Relaxed structures: Au2Ag3

The outermost plane of Ag on both faces of a (100) film of Au2Ag3 was replaced by Cu, Zn or Cd. The film has 20 atoms in its cell. They relaxed, at the in-plane lattice that an earlier step gave it.

A (100) film of Au2Ag3, about 10 Å thick, relaxed in PBEsol:
20
Lattice="5.0098 0 0 -2.5049 6.9718 0 0 0 20.8356" pbc="T T F"
Ag 2.592 0.356 6.822
Ag 0.091 1.768 6.809
Ag 2.58 5.915 6.83
Au 2.593 3.144 6.854
Au 0.075 4.532 6.868
Au 0.967 0.343 9.173
Ag 3.493 1.734 9.187
Ag 0.983 3.126 9.231
Au 0.956 5.927 9.222
Ag -1.542 4.527 9.251
Ag 2.215 1.041 11.584
Au -0.296 2.442 11.613
Ag -0.265 5.22 11.648
Ag 2.236 6.612 11.604
Au 2.219 3.828 11.663
Au 3.833 1.046 13.968
Ag 1.327 2.43 14.006
Ag -1.165 3.842 14.014
Ag 1.344 5.254 14.027
Au -1.165 6.63 13.982

A (100) film of Au2Ag3, about 10 Å thick, relaxed in r2SCAN:
20
Lattice="5.0098 0 0 -2.5049 6.9718 0 0 0 20.8356" pbc="T T F"
Ag 2.593 0.35 6.722
Ag 0.094 1.761 6.707
Ag 2.582 5.914 6.74
Au 2.597 3.137 6.767
Au 0.08 4.531 6.786
Au 0.963 0.348 9.135
Ag 3.492 1.738 9.148
Ag 0.983 3.132 9.208
Ag -1.546 4.532 9.239
Au 0.949 5.931 9.206
Ag 2.211 1.046 11.597
Au -0.304 2.445 11.629
Ag 2.235 6.618 11.627
Au 2.215 3.833 11.7
Ag -0.266 5.224 11.688
Au 3.838 1.045 14.05
Ag 1.33 2.428 14.096
Ag -1.164 3.836 14.114
Ag 1.347 5.247 14.128
Au -1.16 6.623 14.068

A (100) film of Au2Ag3, about 10 Å thick, with Cu for the outermost Ag, relaxed in PBEsol:
20
Lattice="5.0098 0 0 -2.5049 6.9718 0 0 0 20.2188" pbc="T T F"
Au 2.513 3.019 6.624
Au -0.062 4.617 6.644
Cu 2.992 0.364 6.724
Cu 0.009 2.011 6.708
Cu 2.436 5.631 6.776
Au 0.992 0.35 8.464
Ag 3.565 1.754 8.889
Au 0.922 5.947 8.902
Ag 1.021 3.133 9.043
Ag -1.6 4.548 9.102
Ag 2.157 1.062 11.117
Ag 2.274 6.619 11.175
Au -0.331 2.461 11.317
Ag -0.192 5.24 11.329
Au 2.244 3.836 11.755
Cu 1.183 2.145 13.443
Cu -0.766 3.85 13.495
Cu 1.262 5.497 13.511
Au 3.695 1.131 13.575
Au -1.244 6.505 13.595

A (100) film of Au2Ag3, about 10 Å thick, with Zn for the outermost Ag, relaxed in PBEsol:
20
Lattice="5.0098 0 0 -2.5049 6.9718 0 0 0 20.2188" pbc="T T F"
Au 2.615 2.954 6.505
Au -0.049 4.675 6.548
Zn 2.729 0.338 6.576
Zn 0.132 2.057 6.623
Zn 2.466 5.569 6.699
Au 0.953 0.361 8.554
Ag 3.552 1.765 8.865
Au 0.928 5.956 8.89
Ag 1.033 3.158 9.035
Ag -1.572 4.54 9.099
Ag 2.185 1.054 11.12
Ag 2.286 6.644 11.184
Au -0.325 2.47 11.329
Ag -0.205 5.251 11.354
Au 2.205 3.847 11.665
Zn 1.213 2.083 13.52
Zn -1.028 3.823 13.643
Zn 1.385 5.543 13.596
Au 3.708 1.19 13.671
Au -1.143 6.44 13.714

A (100) film of Au2Ag3, about 10 Å thick, with Zn for the outermost Ag, relaxed in r2SCAN:
20
Lattice="5.0098 0 0 -2.5049 6.9718 0 0 0 20.2188" pbc="T T F"
Au 2.883 2.784 6.078
Zn 2.622 0.277 6.378
Zn 0.404 2.14 6.441
Au -0.151 4.703 6.431
Zn 2.346 5.307 6.744
Au 0.877 0.392 8.388
Ag 3.543 1.89 8.687
Au 0.859 6.037 8.858
Ag 1.011 3.213 9.018
Ag -1.608 4.631 9.271
Ag 2.15 1.145 10.948
Ag 2.263 6.699 11.201
Au -0.393 2.551 11.36
Ag -0.214 5.376 11.532
Au 2.13 3.878 11.831
Zn 1.093 1.821 13.475
Au 3.607 1.217 13.788
Zn -1.135 3.763 13.841
Zn 1.656 5.626 13.778
Au -0.874 6.27 14.141

A (100) film of Au2Ag3, about 10 Å thick, with Cd for the outermost Ag, relaxed in PBEsol:
20
Lattice="5.0098 0 0 -2.5049 6.9718 0 0 0 20.2188" pbc="T T F"
Cd 2.586 0.334 6.303
Cd 0.092 1.807 6.288
Cd 2.58 5.842 6.285
Au 2.598 3.095 6.526
Au 0.077 4.542 6.533
Au 0.976 0.361 8.841
Ag 3.493 1.745 8.9
Ag 0.97 3.146 8.927
Ag -1.553 4.545 8.922
Au 0.968 5.954 8.888
Ag 2.204 1.06 11.297
Au -0.285 2.468 11.331
Ag -0.264 5.231 11.319
Ag 2.222 6.632 11.291
Au 2.228 3.847 11.378
Au 3.835 1.057 13.686
Au -1.159 6.581 13.693
Cd 1.327 2.357 13.933
Cd -1.171 3.82 13.916
Cd 1.345 5.293 13.931

A (100) film of Au2Ag3, about 10 Å thick, with Cd for the outermost Ag, relaxed in r2SCAN:
20
Lattice="5.0098 0 0 -2.5049 6.9718 0 0 0 20.2188" pbc="T T F"
Cd 0.096 1.783 6.136
Cd 2.574 5.807 6.087
Cd 2.582 0.31 6.159
Au 2.602 3.061 6.447
Au 0.075 4.524 6.437
Au 0.983 0.391 8.804
Au 0.973 5.981 8.826
Ag 3.496 1.771 8.902
Ag 0.965 3.172 8.917
Ag -1.559 4.573 8.873
Ag 2.199 1.087 11.346
Ag -0.261 5.256 11.317
Ag 2.217 6.658 11.302
Au -0.279 2.495 11.393
Au 2.236 3.877 11.415
Au 3.832 1.038 13.782
Au -1.156 6.547 13.772
Cd 1.321 2.321 14.132
Cd -1.175 3.796 14.06
Cd 1.348 5.269 14.082
